Relaxed structures: LaPt2GeSi

Biaxial strain was applied to LaPt2GeSi in the (100) plane. Positive strain is tensile. Indices refer to the conventional cell of the ordered crystal (Pmm2). On the tetragonal axes of the simpler crystal in which Si and Ge aren't told apart, (100) is of the type {100}. The atoms and the rest of the lattice relaxed, so that the only stress is the imposed one.

LaPt2GeSi (Pmm2), +1.5% biaxial strain in the (100) plane, relaxed in PBEsol (GPAW):
{"group": "Pmm2", "cell": {"a": 4.261, "b": 4.389, "c": 10.06}, "sites": [["Ge", "1c", 0.5, 0, 0.1314], ["Ge", "1d", 0.5, 0.5, 0.4996], ["La", "1b", 0, 0.5, 0.2547], ["La", "1c", 0.5, 0, 0.7456], ["Pt", "1a", 0, 0, 0.9918], ["Pt", "1b", 0, 0.5, 0.626], ["Pt", "1c", 0.5, 0, 0.3819], ["Pt", "1d", 0.5, 0.5, 0.9952], ["Si", "1a", 0, 0, 0.5039], ["Si", "1b", 0, 0.5, 0.8699]]}

LaPt2GeSi (Pmm2), +3% biaxial strain in the (100) plane, relaxed in PBEsol (GPAW):
{"group": "Pmm2", "cell": {"a": 4.197, "b": 4.453, "c": 10.208}, "sites": [["Ge", "1c", 0.5, 0, 0.1316], ["Ge", "1d", 0.5, 0.5, 0.4973], ["La", "1b", 0, 0.5, 0.2537], ["La", "1c", 0.5, 0, 0.7464], ["Pt", "1a", 0, 0, 0.9899], ["Pt", "1b", 0, 0.5, 0.6276], ["Pt", "1c", 0.5, 0, 0.3811], ["Pt", "1d", 0.5, 0.5, 0.9967], ["Si", "1a", 0, 0, 0.5059], ["Si", "1b", 0, 0.5, 0.8697]]}

LaPt2GeSi (Pmm2), +4.5% biaxial strain in the (100) plane, relaxed in PBEsol (GPAW):
{"group": "Pmm2", "cell": {"a": 4.133, "b": 4.518, "c": 10.357}, "sites": [["Ge", "1c", 0.5, 0, 0.1319], ["Ge", "1d", 0.5, 0.5, 0.495], ["La", "1b", 0, 0.5, 0.2523], ["La", "1c", 0.5, 0, 0.7476], ["Pt", "1a", 0, 0, 0.9879], ["Pt", "1b", 0, 0.5, 0.6293], ["Pt", "1c", 0.5, 0, 0.3804], ["Pt", "1d", 0.5, 0.5, 0.9981], ["Si", "1a", 0, 0, 0.5079], ["Si", "1b", 0, 0.5, 0.8696]]}

LaPt2GeSi (Pmm2), +4.5% biaxial strain in the (100) plane, other dimensions held, relaxed in PBEsol (GPAW):
{"group": "Pmm2", "cell": {"a": 4.32, "b": 4.518, "c": 10.357}, "sites": [["Ge", "1c", 0.5, 0, 0.1285], ["Ge", "1d", 0.5, 0.5, 0.4994], ["La", "1b", 0, 0.5, 0.2547], ["La", "1c", 0.5, 0, 0.7464], ["Pt", "1a", 0, 0, 0.9908], ["Pt", "1b", 0, 0.5, 0.6261], ["Pt", "1c", 0.5, 0, 0.3833], ["Pt", "1d", 0.5, 0.5, 0.9943], ["Si", "1a", 0, 0, 0.5045], ["Si", "1b", 0, 0.5, 0.8721]]}
